Trigonal Y3Sc2InSb6 from first principles

This crystal was derived from Y3Sc2InN6 (P3m1; itself made from ScN by substitution) by replacing N by Sb.

We optimised the atoms and lattice with plane-wave r2SCAN in our DFT code, keeping the symmetry. We then ran LDA (VASP) on the result. For comparison we relaxed it with PBEsol (our DFT code) and the machine-learned potential PET-OMAD-S.

Computing times, on virtual CPUs of a shared Intel Xeon (Granite Rapids) server
Method | k-points | One run
r2SCAN (our DFT code) | 9×9×2 | 2.7 min on 2 CPUs
PBEsol (our DFT code) | 9×9×2 | 5 min on 1 CPU
LDA (VASP) | 9×9×2 | not given
r2SCAN+SOC (our DFT code) | 9×9×2 | 11 min on 4 CPUs
HSE06 (VASP) | 5×5×1 | not given
PET-OMAD-S | n/a | under 1 s on 1 CPU
One run is the wall time to compute the 12-atom cell from scratch, at fixed geometry with those k-points, plus any analysis of its bands, orbitals and charges, which differs between methods.

The density of states is a broadened average over interpolated bands, and can be 20% or more from the value at the Fermi level itself.

The crystal is trigonal (P3m1). Its primitive cell in extended XYZ format, in Å:
12
Lattice="4.2955 0 0 -2.1478 -3.72 0 0 0 -21.1815" pbc="T T T"
Sb 2.148 -1.24 -1.624
Sb 0 0 -5.296
Sb 0 -2.48 -8.963
Sb 2.148 -1.24 -12.226
Sb 0 0 -15.961
Sb 0 -2.48 -19.488
Sc 0 0 -0.016
Sc 0 0 -10.582
Y 0 -2.48 -3.483
Y 2.148 -1.24 -7.12
Y 0 -2.48 -14.052
In 2.148 -1.24 -17.688

Property | r2SCAN | PBEsol | PET-OMAD-S | LDA
Formation energy (eV/atom) | −1.028 | −0.866 | −0.875 | n/a
Volume per atom (Å³) | 28.21 | 27.12 | 27.15 | n/a
Bulk modulus (GPa) | 63 | 65 | 62 | n/a
Density of states within 0.4 eV of E_F (states/eV per atom) | 0.28 | 0.35 | n/a | 0.36
Shear modulus (GPa) | 31 | 28 | 27 | n/a
Debye temperature from elasticity (K) | 249 | 238 | 231 | n/a

It has no band gap in r2SCAN, and the states at the Fermi level are mainly Sb p, Y d and Sc d.

At 0 K, PET-OMAD-S finds a vibration that is very soft or unstable.